Relaxed structures: MgZn3O4

A uniaxial stress strained MgZn3O4 along [001]. Positive strain is tensile. Indices refer to the conventional cell of the ordered crystal (Amm2). On the tetragonal axes of the simpler crystal in which Mg and Zn aren't told apart, [001] is of the type <110>. The atoms and the rest of the lattice relaxed, so that the only stress is the imposed one.

MgZn3O4 (Amm2), +0.75% uniaxial strain along [001], relaxed in PBE (VASP):
{"group": "Amm2", "cell": {"a": 3.285, "b": 7.917, "c": 7.963}, "sites": [["Mg", "2a", 0, 0, 0.6804], ["O", "2b", 0.5, 0, 0.1828], ["O", "2b", 0.5, 0, 0.8157], ["O", "4d", 0, 0.1813, 0.5032], ["Zn", "2a", 0, 0, 0.3194], ["Zn", "4e", 0.5, 0.18, 0.9977]]}

MgZn3O4 (Amm2), +1.5% uniaxial strain along [001], relaxed in PBE (VASP):
{"group": "Amm2", "cell": {"a": 3.277, "b": 7.906, "c": 8.022}, "sites": [["Mg", "2a", 0, 0, 0.6801], ["O", "2b", 0.5, 0, 0.1825], ["O", "2b", 0.5, 0, 0.816], ["O", "4d", 0, 0.1808, 0.5031], ["Zn", "2a", 0, 0, 0.3197], ["Zn", "4e", 0.5, 0.1796, 0.9977]]}

MgZn3O4 (Amm2), +2.25% uniaxial strain along [001], relaxed in PBE (VASP):
{"group": "Amm2", "cell": {"a": 3.268, "b": 7.894, "c": 8.082}, "sites": [["Mg", "2a", 0, 0, 0.6799], ["O", "2b", 0.5, 0, 0.1823], ["O", "2b", 0.5, 0, 0.8162], ["O", "4d", 0, 0.1803, 0.5031], ["Zn", "2a", 0, 0, 0.32], ["Zn", "4e", 0.5, 0.1791, 0.9977]]}

MgZn3O4 (Amm2), +2.25% uniaxial strain along [001], other dimensions held, relaxed in PBE (VASP):
{"group": "Amm2", "cell": {"a": 3.295, "b": 7.929, "c": 8.082}, "sites": [["Mg", "2a", 0, 0, 0.6801], ["O", "2b", 0.5, 0, 0.1826], ["O", "2b", 0.5, 0, 0.8161], ["O", "4d", 0, 0.1808, 0.503], ["Zn", "2a", 0, 0, 0.3197], ["Zn", "4e", 0.5, 0.1794, 0.9978]]}
